LiLaNiSi (F-43m)

This crystal was derived from LiScNiSi (F-43m) by replacing Sc by La.

Structure relaxed by r2SCAN in our DFT code. Relaxed separately: the hybrid HSE06 (our DFT code) and PBEsol (our DFT code).

Computing times, on virtual CPUs of a shared AMD EPYC server
Method | k-points | One run
r2SCAN (our DFT code) | 9×9×9 | 22 s on 1 CPU
PBEsol (our DFT code) | 9×9×9 | 16 s on 1 CPU
TASK (VASP) | 9×9×9 | not given
HSE06 (our DFT code) | 9×9×9 | 84 s on 4 CPUs
B3LYP (our DFT code) | 4×4×4 | 36 s on 1 CPU
RPA@r2SCAN (VASP) | n/a | not given
PBEsol+DMFT (w2dynamics) | 16×16×16 | not given
One run is the wall time to compute the 4-atom cell from scratch, at fixed geometry with those k-points, plus any analysis of its bands, orbitals and charges, which differs between methods. Semilocal runs correct the energies, forces and stresses of B3LYP (our DFT code) for a coarse k-mesh, and a single run's time leaves them out. The RPA's time for a cell covers about twenty starts of its program, on the primitive cell and several k-meshes, which count as one run. DMFT's k-points and times are for primitive cells, which can have fewer atoms, and one run covers its bands and all the iterations of its loop.

A machine-learned potential finds that this structure, once disturbed, distorts and gains at least 101 meV per atom. The properties listed below are for a state with no moment on Ni.

data_LiLaNiSi
_symmetry_space_group_name_H-M 'F-43m'
_symmetry_Int_Tables_number 216
_cell_length_a 6.487
_cell_length_b 6.487
_cell_length_c 6.487
_cell_angle_alpha 90
_cell_angle_beta 90
_cell_angle_gamma 90
loop_
_atom_site_label
_atom_site_fract_x
_atom_site_fract_y
_atom_site_fract_z
Li1 0 0 0
Si1 0.25 0.25 0.75
La1 0.25 0.25 0.25
Ni1 0 0 0.5

At 0 K, r2SCAN finds it unstable against strain. The RPA's numerical error is about 5 meV per atom in a crystal with a clear gap and 15 in one without, or at times three times that, so it doesn't resolve smaller differences. Its formation energies count from magnetic elements whose own energies can be 0.1 to 0.2 eV per atom off. In RPA@r2SCAN (VASP), at the r2SCAN geometry, this crystal's formation energy from the elements is −0.391 eV/atom.

Property | r2SCAN | HSE06 | PBEsol
Band gap (eV) | 0.54 | 0.79 | 0.38
Formation energy (eV/atom) | −0.401 | −0.457 | −0.428
Volume per atom (Å³) | 17.06 | 16.98 | 16.54
Harmonic-mean electron mass (m_e) | 0.617 | n/a | 0.664
Harmonic-mean hole mass (m_e) | 0.95 | n/a | 0.91
Highest TO phonon at Γ (cm⁻¹) | n/a | n/a | 336

In r2SCAN the gap is indirect; the valence edge is mainly Ni d and Si p; the conduction edge is mainly Ni d and La d. The hybrid B3LYP in our DFT code disagrees on the band gap, giving 1.16 eV. r2SCAN in the program GPAW has no result, as it didn't converge within the allowed steps. LDA in the program GPAW has no result, as it didn't converge within the allowed steps. Dynamical mean-field theory (PBEsol+DMFT in w2dynamics; U = 8.5 eV and J = 0.93 eV on Ni d; no 4f states) describes the paramagnet at 600 K. Such results depend on U and J, and a gap is typically 0.6 eV off. The paramagnet is an insulator, whose states are 55% Ni d just below the gap and 33% just above. It has a gap of about 0.5 eV and no large unscreened d moment.